Relaxed structures: Ta5Si3

In Ta5Si3, one Ta atom in 20 (11-fold site) was replaced by Ag, In or Pb. All runs used one cell of 32 atoms, in which the atoms and the lattice relaxed.

Ta5Si3 (Fmmm), relaxed in HISS:
{"group": "Fmmm", "cell": {"a": 9.187, "b": 9.191, "c": 11.825}, "sites": [["Si", "8f", 0.25, 0.25, 0.25], ["Si", "8g", 0.1296, 0, 0.5], ["Si", "8h", 0, 0.1296, 0], ["Ta", "8e", 0.25, 0.25, 0], ["Ta", "16m", 0, 0.165, 0.3504], ["Ta", "16n", 0.165, 0, 0.1498]]}

Ag substituting for Ta (11-fold site) in Ta5Si3 (Fmmm), 1 in 20, relaxed in r2SCAN:
32
Lattice="-3.2691 3.2738 5.934 3.2738 -3.2691 5.934 6.5365 6.5365 0.0051" pbc="T T T"
Ta 2.216 1.074 1.757
Ta 4.378 5.467 1.75
Si 0.011 0.001 2.953
Si 3.277 3.277 2.966
Ta 5.466 4.346 4.145
Ta 2.213 -1.059 4.154
Ta 4.379 1.108 4.162
Ta 1.089 2.141 4.174
Ta 2.233 5.505 4.173
Ta 4.352 7.623 4.152
Ta 0.012 0.007 5.908
Si -0.84 2.432 5.924
Ta 3.277 3.29 5.913
Si 0.861 4.132 5.895
Si 7.372 4.1 5.894
Si 4.128 5.706 5.924
Si 2.434 7.399 5.924
Si 4.132 -0.817 5.958
Si 2.454 0.86 5.958
Si 5.651 2.379 6.02
Ta 2.137 -1.134 7.672
Ta 1.076 2.218 7.691
Ta 5.47 4.38 7.684
Ta 2.208 5.48 7.707
Ta 4.363 7.635 7.703
Ag 4.165 0.894 8.001
Si 0.003 0.014 8.887
Si 3.279 3.279 8.9
Ta 2.144 1.091 10.108
Ta 4.349 5.468 10.079
Ta 0.009 0.014 11.842
Ta 3.292 3.279 11.846

Ag substituting for Ta (11-fold site) in Ta5Si3 (Fmmm), 1 in 20, relaxed in PBEsol:
32
Lattice="-3.2575 3.263 5.9056 3.263 -3.2575 5.9056 6.512 6.512 0.006" pbc="T T T"
Ta 4.361 5.451 1.749
Ta 2.212 1.065 1.755
Si 0.013 -0.001 2.941
Si 3.264 3.265 2.947
Ta 2.209 -1.052 4.132
Ta 4.361 1.101 4.137
Ta 1.083 2.138 4.148
Ta 5.447 4.324 4.124
Ta 2.226 5.486 4.144
Ta 4.334 7.594 4.128
Si 4.121 -0.818 5.931
Ta 0.012 0.007 5.882
Si 2.442 0.861 5.931
Si -0.841 2.419 5.895
Ta 3.264 3.278 5.885
Si 0.861 4.121 5.866
Si 7.348 4.087 5.868
Si 4.116 5.681 5.896
Si 2.421 7.376 5.896
Si 5.621 2.361 6.002
Ta 2.134 -1.126 7.643
Ta 1.068 2.214 7.661
Ta 5.454 4.364 7.655
Ta 2.203 5.463 7.676
Ta 4.344 7.604 7.673
Ag 4.155 0.895 7.948
Si 0.002 0.015 8.847
Si 3.268 3.266 8.853
Ta 4.327 5.449 10.03
Ta 2.141 1.086 10.054
Ta 0.01 0.015 11.788
Ta 3.281 3.267 11.791

Ag substituting for Ta (11-fold site) in Ta5Si3 (Fmmm), 1 in 20, relaxed in HISS:
32
Lattice="-3.2534 3.259 5.9232 3.259 -3.2534 5.9232 6.5043 6.5043 0.0062" pbc="T T T"
Ta 4.353 5.439 1.747
Ta 2.203 1.07 1.751
Si 0.01 0.001 2.946
Si 3.26 3.258 2.964
Ta 2.202 -1.054 4.145
Ta 5.439 4.326 4.139
Ta 4.33 7.586 4.148
Ta 4.36 1.103 4.156
Ta 1.082 2.132 4.166
Ta 2.224 5.481 4.174
Si 4.111 -0.812 5.948
Ta 0.012 0.008 5.894
Si 2.445 0.855 5.948
Si -0.835 2.421 5.914
Ta 3.26 3.276 5.901
Si 0.856 4.112 5.884
Si 7.336 4.079 5.884
Si 4.108 5.679 5.916
Si 2.423 7.364 5.916
Si 5.618 2.362 6.017
Ta 2.128 -1.129 7.656
Ta 1.073 2.206 7.674
Ta 5.442 4.356 7.67
Ta 2.198 5.454 7.692
Ta 4.343 7.599 7.689
Ag 4.158 0.902 7.984
Si 0.004 0.013 8.87
Si 3.261 3.263 8.887
Ta 2.135 1.085 10.089
Ta 4.329 5.442 10.062
Ta 0.01 0.015 11.817
Ta 3.279 3.263 11.825

Ag substituting for Ta (11-fold site) in Ta5Si3 (Fmmm), 1 in 20, relaxed in HSE06:
32
Lattice="-3.2645 3.2706 5.938 3.2706 -3.2645 5.938 6.5274 6.5274 0.0068" pbc="T T T"
Ta 2.213 1.073 1.758
Ta 4.368 5.459 1.753
Si 0.01 0.001 2.953
Si 3.272 3.271 2.97
Ta 5.458 4.34 4.148
Ta 2.212 -1.056 4.154
Ta 4.375 1.107 4.166
Ta 1.086 2.138 4.175
Ta 2.234 5.502 4.184
Ta 4.345 7.613 4.156
Ta 0.013 0.008 5.908
Si -0.839 2.428 5.928
Ta 3.273 3.288 5.915
Si 0.861 4.129 5.898
Si 7.362 4.095 5.898
Si 4.125 5.698 5.931
Si 2.431 7.393 5.931
Si 4.128 -0.815 5.964
Si 2.452 0.861 5.964
Si 5.636 2.368 6.034
Ta 2.135 -1.132 7.676
Ta 1.076 2.216 7.696
Ta 5.462 4.371 7.691
Ta 2.208 5.475 7.715
Ta 4.358 7.626 7.711
Ag 4.169 0.901 8.01
Si 0.004 0.013 8.891
Si 3.274 3.275 8.908
Ta 2.141 1.089 10.113
Ta 4.343 5.461 10.086
Ta 0.011 0.016 11.846
Ta 3.291 3.276 11.853

In substituting for Ta (11-fold site) in Ta5Si3 (Fmmm), 1 in 20, relaxed in r2SCAN:
32
Lattice="-3.2726 3.2872 5.9608 3.2872 -3.2726 5.9608 6.5243 6.5243 0.0162" pbc="T T T"
Ta 2.214 1.068 1.776
Ta 4.359 5.456 1.767
Si 0.008 0.004 2.961
Si 3.318 3.249 3.013
Ta 2.209 -1.071 4.161
Ta 4.372 1.092 4.171
Ta 1.089 2.135 4.202
Ta 5.464 4.343 4.177
Ta 2.225 5.505 4.214
Ta 4.34 7.62 4.176
Ta 0.019 0.015 5.94
Ta 3.276 3.284 5.945
Si 0.849 4.129 5.932
Si 7.374 4.094 5.937
Si 4.138 -0.837 5.956
Si 2.443 0.858 5.956
Si -0.846 2.434 5.953
Si 5.663 2.383 6.019
Si 4.125 5.704 5.964
Si 2.424 7.405 5.964
Ta 2.161 -1.119 7.701
Ta 1.075 2.222 7.737
Ta 5.463 4.366 7.728
Ta 2.195 5.475 7.734
Ta 4.349 7.629 7.753
In 4.207 0.927 8.055
Si 0.011 0.015 8.921
Si 3.256 3.326 8.974
Ta 4.351 5.472 10.138
Ta 2.143 1.096 10.163
Ta 0.022 0.026 11.9
Ta 3.292 3.283 11.906

In substituting for Ta (11-fold site) in Ta5Si3 (Fmmm), 1 in 20, relaxed in PBEsol:
32
Lattice="-3.2604 3.2763 5.9351 3.2763 -3.2604 5.9351 6.5019 6.5019 0.0175" pbc="T T T"
Ta 2.211 1.06 1.775
Ta 4.344 5.442 1.766
Si 0.009 0.004 2.949
Si 3.308 3.238 2.999
Ta 2.206 -1.063 4.141
Ta 4.354 1.086 4.148
Ta 1.085 2.129 4.18
Ta 5.448 4.325 4.157
Ta 2.222 5.49 4.187
Ta 4.325 7.593 4.155
Si 4.128 -0.836 5.932
Ta 0.019 0.015 5.915
Si 2.432 0.859 5.932
Si -0.847 2.421 5.928
Ta 3.265 3.274 5.919
Si 0.851 4.119 5.905
Si 7.352 4.084 5.912
Si 4.116 5.681 5.938
Si 2.413 7.384 5.938
Si 5.637 2.369 5.998
Ta 2.155 -1.113 7.672
Ta 1.068 2.219 7.71
Ta 5.45 4.352 7.701
Ta 2.192 5.46 7.705
Ta 4.332 7.6 7.726
In 4.191 0.923 8.02
Si 0.012 0.017 8.884
Si 3.246 3.316 8.934
Ta 2.137 1.092 10.116
Ta 4.333 5.456 10.092
Ta 0.023 0.027 11.851
Ta 3.282 3.273 11.854

In substituting for Ta (11-fold site) in Ta5Si3 (Fmmm), 1 in 20, relaxed in HISS:
32
Lattice="-3.258 3.2706 5.9466 3.2706 -3.258 5.9466 6.4909 6.4909 0.0139" pbc="T T T"
Ta 2.201 1.062 1.771
Ta 4.334 5.426 1.76
Si 0.007 0.003 2.954
Si 3.298 3.231 3.005
Ta 2.198 -1.066 4.151
Ta 4.351 1.087 4.161
Ta 1.082 2.126 4.192
Ta 5.436 4.32 4.165
Ta 2.212 5.477 4.203
Ta 4.316 7.58 4.165
Si 4.117 -0.832 5.942
Ta 0.018 0.014 5.924
Si 2.433 0.853 5.942
Si -0.843 2.422 5.938
Ta 3.258 3.268 5.929
Si 0.842 4.107 5.917
Si 7.336 4.072 5.923
Si 4.102 5.674 5.948
Si 2.409 7.367 5.948
Si 5.631 2.366 6.007
Ta 2.151 -1.113 7.683
Ta 1.069 2.208 7.717
Ta 5.432 4.34 7.706
Ta 2.182 5.446 7.714
Ta 4.326 7.59 7.731
In 4.187 0.922 8.035
Si 0.01 0.013 8.901
Si 3.237 3.305 8.952
Ta 2.132 1.089 10.138
Ta 4.327 5.442 10.111
Ta 0.02 0.024 11.871
Ta 3.274 3.264 11.876

In substituting for Ta (11-fold site) in Ta5Si3 (Fmmm), 1 in 20, relaxed in HSE06:
32
Lattice="-3.2696 3.2833 5.9632 3.2833 -3.2696 5.9632 6.514 6.514 0.0151" pbc="T T T"
Ta 2.212 1.065 1.778
Ta 4.348 5.446 1.766
Si 0.007 0.004 2.961
Si 3.313 3.242 3.015
Ta 2.207 -1.069 4.162
Ta 4.366 1.089 4.171
Ta 1.087 2.131 4.203
Ta 5.456 4.335 4.176
Ta 2.222 5.499 4.216
Ta 4.331 7.608 4.175
Ta 0.019 0.015 5.941
Ta 3.27 3.281 5.945
Si 0.847 4.124 5.933
Si 7.364 4.087 5.938
Si 4.135 -0.836 5.959
Si 2.44 0.858 5.959
Si -0.847 2.429 5.954
Si 5.649 2.373 6.024
Si 4.12 5.694 5.965
Si 2.417 7.396 5.965
Ta 2.158 -1.118 7.704
Ta 1.072 2.218 7.741
Ta 5.453 4.355 7.73
Ta 2.192 5.468 7.738
Ta 4.341 7.617 7.756
In 4.2 0.923 8.064
Si 0.011 0.014 8.925
Si 3.249 3.32 8.978
Ta 4.342 5.463 10.139
Ta 2.138 1.094 10.167
Ta 0.022 0.026 11.904
Ta 3.288 3.277 11.908

Pb substituting for Ta (11-fold site) in Ta5Si3 (Fmmm), 1 in 20, relaxed in r2SCAN:
32
Lattice="-3.2874 3.3056 5.9746 3.3056 -3.2874 5.9746 6.5285 6.5285 0.0202" pbc="T T T"
Ta 2.228 1.047 1.782
Ta 4.385 5.474 1.768
Si 0.013 0.003 2.968
Si 3.363 3.224 3.036
Ta 2.215 -1.082 4.164
Ta 4.385 1.089 4.182
Ta 1.084 2.108 4.231
Ta 5.481 4.35 4.193
Ta 2.235 5.532 4.205
Ta 4.338 7.634 4.186
Si 0.842 4.139 5.931
Si 4.154 -0.854 5.953
Ta 0.02 0.016 5.961
Si 2.442 0.858 5.953
Si -0.859 2.437 5.967
Ta 3.28 3.286 5.959
Si 7.39 4.094 5.95
Si 4.129 5.713 5.975
Si 2.417 7.426 5.975
Si 5.676 2.38 6.053
Ta 2.173 -1.124 7.711
Ta 5.483 4.394 7.742
Ta 2.191 5.487 7.735
Ta 1.057 2.237 7.757
Ta 4.341 7.637 7.778
Pb 4.205 0.908 8.111
Si 0.012 0.022 8.942
Si 3.233 3.372 9.01
Ta 2.118 1.093 10.205
Ta 4.359 5.491 10.168
Ta 0.025 0.029 11.935
Ta 3.295 3.289 11.933

Pb substituting for Ta (11-fold site) in Ta5Si3 (Fmmm), 1 in 20, relaxed in PBEsol:
32
Lattice="-3.2723 3.2942 5.9491 3.2942 -3.2723 5.9491 6.5092 6.5092 0.0242" pbc="T T T"
Ta 2.224 1.043 1.782
Ta 4.37 5.462 1.772
Si 0.013 0.003 2.955
Si 3.353 3.217 3.026
Ta 2.212 -1.071 4.142
Ta 4.37 1.087 4.162
Ta 1.08 2.107 4.207
Ta 5.468 4.336 4.176
Ta 2.237 5.52 4.183
Ta 4.328 7.611 4.169
Si 4.143 -0.853 5.928
Ta 0.021 0.017 5.938
Si 2.431 0.86 5.928
Si -0.857 2.426 5.943
Ta 3.271 3.277 5.935
Si 0.848 4.131 5.906
Si 7.372 4.088 5.927
Si 5.654 2.371 6.033
Si 4.124 5.693 5.953
Si 2.41 7.407 5.953
Ta 2.166 -1.117 7.682
Ta 1.054 2.235 7.731
Ta 5.473 4.381 7.721
Ta 2.19 5.473 7.709
Ta 4.329 7.612 7.754
Pb 4.199 0.915 8.065
Si 0.014 0.024 8.904
Si 3.228 3.364 8.975
Ta 4.347 5.479 10.125
Ta 2.118 1.091 10.156
Ta 0.028 0.032 11.887
Ta 3.288 3.282 11.884

Pb substituting for Ta (11-fold site) in Ta5Si3 (Fmmm), 1 in 20, relaxed in HISS:
32
Lattice="-3.2746 3.2884 5.9589 3.2884 -3.2746 5.9589 6.4947 6.4947 0.0154" pbc="T T T"
Ta 2.214 1.042 1.774
Ta 4.364 5.446 1.757
Si 0.013 0.001 2.961
Si 3.338 3.205 3.023
Ta 2.204 -1.078 4.154
Ta 4.366 1.085 4.172
Ta 1.076 2.098 4.218
Ta 5.451 4.324 4.178
Ta 2.216 5.497 4.188
Ta 4.313 7.594 4.17
Si 4.135 -0.849 5.936
Ta 0.019 0.015 5.946
Si 2.433 0.853 5.936
Si -0.858 2.424 5.949
Ta 3.26 3.269 5.941
Si 0.833 4.114 5.914
Si 7.351 4.069 5.93
Si 4.105 5.683 5.953
Si 2.401 7.387 5.953
Si 5.639 2.357 6.051
Ta 2.164 -1.117 7.691
Ta 1.049 2.221 7.732
Ta 5.452 4.371 7.716
Ta 2.175 5.457 7.71
Ta 4.315 7.597 7.752
Pb 4.178 0.896 8.089
Si 0.008 0.02 8.92
Si 3.211 3.345 8.982
Ta 4.331 5.458 10.137
Ta 2.105 1.083 10.177
Ta 0.022 0.026 11.905
Ta 3.276 3.267 11.9

Pb substituting for Ta (11-fold site) in Ta5Si3 (Fmmm), 1 in 20, relaxed in HSE06:
32
Lattice="-3.2854 3.3012 5.9757 3.3012 -3.2854 5.9757 6.5181 6.5181 0.0176" pbc="T T T"
Ta 2.224 1.045 1.782
Ta 4.377 5.466 1.766
Si 0.013 0.002 2.969
Si 3.354 3.216 3.033
Ta 2.213 -1.08 4.164
Ta 4.381 1.088 4.183
Ta 1.08 2.105 4.23
Ta 5.472 4.34 4.19
Ta 2.228 5.522 4.202
Ta 4.329 7.622 4.182
Si 0.839 4.132 5.931
Si 7.379 4.086 5.948
Si 4.152 -0.854 5.954
Ta 0.02 0.015 5.963
Si 2.439 0.858 5.954
Si -0.862 2.432 5.967
Ta 3.273 3.282 5.957
Si 4.123 5.703 5.972
Si 2.409 7.417 5.972
Si 5.659 2.366 6.066
Ta 2.172 -1.121 7.713
Ta 5.474 4.385 7.742
Ta 2.186 5.479 7.735
Ta 1.053 2.232 7.758
Ta 4.331 7.624 7.778
Pb 4.197 0.904 8.112
Si 0.01 0.02 8.944
Si 3.224 3.362 9.009
Ta 2.113 1.088 10.205
Ta 4.348 5.48 10.166
Ta 0.023 0.028 11.939
Ta 3.29 3.281 11.933
